Relaxed structures: PdAuSn8

The outermost plane of Sn on both faces of a (010) film of PdAuSn8 was replaced by Ge, In or Bi. The film has 20 atoms in its cell. They relaxed, at the in-plane lattice that an earlier step gave it.

A (010) film of PdAuSn8, about 12 Å thick (on the ordered crystal's own axes), relaxed in PBE:
20
Lattice="6.6361 0 0 0 6.5511 0 0 0 21.9238" pbc="T T F"
Sn 5.565 1.104 6.621
Sn 2.17 2.241 6.631
Sn 4.466 4.311 6.631
Sn 1.071 5.447 6.621
Pd 0 3.276 8.142
Au 3.318 0 8.157
Sn 1.031 1.089 9.51
Sn 4.427 2.266 9.486
Sn 2.209 4.285 9.486
Sn 5.605 5.462 9.51
Sn 2.287 1.089 12.414
Sn 5.527 2.266 12.438
Sn 1.109 4.285 12.438
Sn 4.349 5.462 12.414
Au 0 0 13.767
Pd 3.318 3.276 13.781
Sn 4.389 1.104 15.303
Sn 1.148 2.241 15.292
Sn 5.488 4.311 15.292
Sn 2.247 5.447 15.303

A (010) film of PdAuSn8, about 12 Å thick (on the ordered crystal's own axes), with Ge for the outermost Sn, relaxed in PBE:
20
Lattice="6.6361 0 0 0 6.5511 0 0 0 21.6839" pbc="T T F"
Ge 5.755 0.965 6.688
Ge 2.332 2.417 6.695
Ge 4.304 4.135 6.695
Ge 0.881 5.587 6.688
Au 3.318 0 7.333
Pd 0 3.276 7.573
Sn 1.072 1.107 9.187
Sn 4.411 2.179 9.187
Sn 2.225 4.372 9.187
Sn 5.564 5.444 9.187
Sn 2.246 1.107 12.497
Sn 5.543 2.179 12.496
Sn 1.093 4.372 12.496
Sn 4.39 5.444 12.497
Pd 3.318 3.276 14.111
Au 0 0 14.351
Ge 4.199 0.965 14.996
Ge 0.986 2.417 14.989
Ge 5.65 4.135 14.989
Ge 2.437 5.587 14.996

A (010) film of PdAuSn8, about 12 Å thick (on the ordered crystal's own axes), with In for the outermost Sn, relaxed in PBE:
20
Lattice="6.6361 0 0 0 6.5511 0 0 0 21.6839" pbc="T T F"
In 5.526 1.133 6.39
In 2.157 2.179 6.389
In 4.479 4.372 6.389
In 1.11 5.418 6.39
Au 3.318 0 8.022
Pd 0 3.276 7.95
Sn 1.046 1.11 9.406
Sn 4.468 2.272 9.383
Sn 2.168 4.28 9.383
Sn 5.59 5.441 9.406
Sn 2.272 1.11 12.278
Sn 5.486 2.272 12.301
Sn 1.15 4.28 12.301
Sn 4.364 5.441 12.278
Au 0 0 13.662
Pd 3.318 3.276 13.733
In 4.428 1.133 15.294
In 1.161 2.179 15.295
In 5.475 4.372 15.295
In 2.208 5.418 15.294

A (010) film of PdAuSn8, about 12 Å thick (on the ordered crystal's own axes), with Bi for the outermost Sn, relaxed in PBE:
20
Lattice="6.6361 0 0 0 6.5511 0 0 0 21.6839" pbc="T T F"
Bi 1.136 1.158 6.238
Bi 4.555 2.216 6.223
Bi 2.081 4.335 6.223
Bi 5.5 5.393 6.238
Au 3.318 0 8.035
Pd 0 3.276 8.031
Sn 1.036 1.098 9.447
Sn 4.424 2.252 9.417
Sn 2.212 4.299 9.417
Sn 5.6 5.453 9.447
Sn 2.282 1.098 12.237
Sn 4.354 5.453 12.237
Sn 5.53 2.252 12.266
Sn 1.106 4.299 12.266
Au 0 0 13.648
Pd 3.318 3.276 13.653
Bi 2.182 1.158 15.446
Bi 4.454 5.393 15.446
Bi 5.399 2.216 15.461
Bi 1.237 4.335 15.461
